Orthorhombic W2Co2BP from first principles

The starting structure is that of CoWP (Pnma), with half of the P replaced by B in one ordered arrangement.

Structure relaxed by PBEsol in the program Quantum ESPRESSO. Relaxed separately: the machine-learned potential MACE-MPA-0.

Computing times, on virtual CPUs of a shared server
Method | k-points | One run
PBEsol (Quantum ESPRESSO) | 10×6×5 | 3.2 min on 8 CPUs
MACE-MPA-0 | n/a | under 1 s on 1 CPU
One run is the wall time to compute the 12-atom cell from scratch, at fixed geometry with those k-points, plus any analysis of its bands, orbitals and charges, which differs between methods.

The density of states is a broadened average over interpolated bands, and can be 20% or more from the value at the Fermi level itself. The properties listed below are for a state with no moment on Co. The formation energy's elemental references include orthorhombic P.

The crystal is orthorhombic, Pmn21 (No. 31), with a = 3.392 Å, b = 5.821 Å, c = 6.648 Å. Its sites are B 2a (0, 0.972, 0.124); P 2a (0, 0.478, 0.375); Co 2a (0, 0.104, 0.443), 2a (0, 0.605, 0.065); W 2a (0, 0.198, 0.827), 2a (0, 0.742, 0.666).

Property | PBEsol | MACE-MPA-0
Formation energy (eV/atom) | −0.490 | −0.452
Volume per atom (Å³) | 10.94 | 11.06
Bulk modulus (GPa) | n/a | 331
Density of states within 0.4 eV of E_F (states/eV per atom) | 0.61 | n/a

It has no band gap in PBEsol, and the states at the Fermi level are mainly Co d and W d.

At 0 K, MACE-MPA-0 finds no imaginary vibration in a supercell of 24 atoms.